Relaxed structures: Pb6S5Se

Films of Pb6S5Se with (10-10) faces were cut to different thicknesses. Each has the bulk's composition, and bare surfaces. Indices refer to the conventional cell of the ordered crystal (P-3m1). On the cubic axes of the simpler crystal in which S and Se aren't told apart, (10-10) is of the type {211}. The in-plane lattice was held at the bulk's, and all atoms relaxed.

The (10-10) surface of Pb6S5Se (P-3m1), 3.6 Å film, relaxed in PBEsol (GPAW):
12
Lattice="20.5428 0 0 0 4.1892 0 0 0 15.4219" pbc="T T F"
Pb 4.164 0 6.179
Pb 14.042 0 6.366
S 1.719 0 6.804
Pb 9.942 2.095 7.2
S 11.809 0 7.57
S 5.212 2.095 7.711
Se 15.483 2.095 7.711
S 19.157 0 7.851
Pb 0.481 2.095 8.222
S 8.704 0 8.618
Pb 16.924 0 9.055
Pb 6.26 0 9.243

The (10-10) surface of Pb6S5Se (P-3m1), 7.3 Å film, relaxed in PBEsol (GPAW):
24
Lattice="20.5428 0 0 0 4.1892 0 0 0 19.0548" pbc="T T F"
S 8.896 0 6.415
S 19.274 0 6.479
Pb 13.343 0 6.992
Pb 3.18 0 7.083
Pb 10.255 2.095 7.39
Pb 0.085 2.095 7.468
Se 15.024 2.095 7.71
S 4.703 2.095 7.812
Pb 7.016 0 8.466
Pb 17.399 0 8.506
S 1.856 0 9.45
S 12.042 0 9.391
S 8.567 2.095 9.605
S 18.925 2.095 9.664
Pb 13.567 2.095 10.549
Pb 3.407 2.095 10.588
S 5.721 0 11.242
Se 15.942 0 11.345
Pb 10.338 0 11.587
Pb 0.169 0 11.665
Pb 7.243 2.095 11.972
Pb 17.623 2.095 12.063
S 1.528 2.095 12.639
S 11.692 2.095 12.576

The (10-10) surface of Pb6S5Se (P-3m1), 10.9 Å film, relaxed in PBEsol (GPAW):
36
Lattice="20.5428 0 0 0 4.1892 0 0 0 22.6877" pbc="T T F"
S 8.608 0 6.608
S 18.998 0 6.627
Pb 13.48 0 6.836
Pb 3.386 0 6.944
Pb 10.124 2.095 7.435
Pb 20.496 2.095 7.482
Se 15.205 2.095 7.62
S 4.924 2.095 7.787
Pb 7.021 0 8.762
Pb 17.375 0 8.753
S 1.847 0 9.096
S 12.021 0 9.052
S 8.737 2.095 9.904
S 19.058 2.095 9.927
Pb 13.697 2.095 10.235
Pb 3.517 2.095 10.319
S 5.212 0 11.344
Pb 10.316 0 11.331
Se 15.483 0 11.344
Pb 0.108 0 11.357
Pb 6.907 2.095 12.369
Pb 17.269 2.095 12.452
S 1.686 2.095 12.784
S 11.909 2.095 12.761
S 8.576 0 13.591
S 18.945 0 13.636
Pb 3.402 0 13.926
Pb 13.591 0 13.935
S 5.499 2.095 14.901
Se 15.762 2.095 15.068
Pb 10.47 2.095 15.206
Pb 0.3 2.095 15.253
Pb 7.038 0 15.744
Pb 17.487 0 15.852
S 1.815 0 16.08
S 11.968 0 16.061
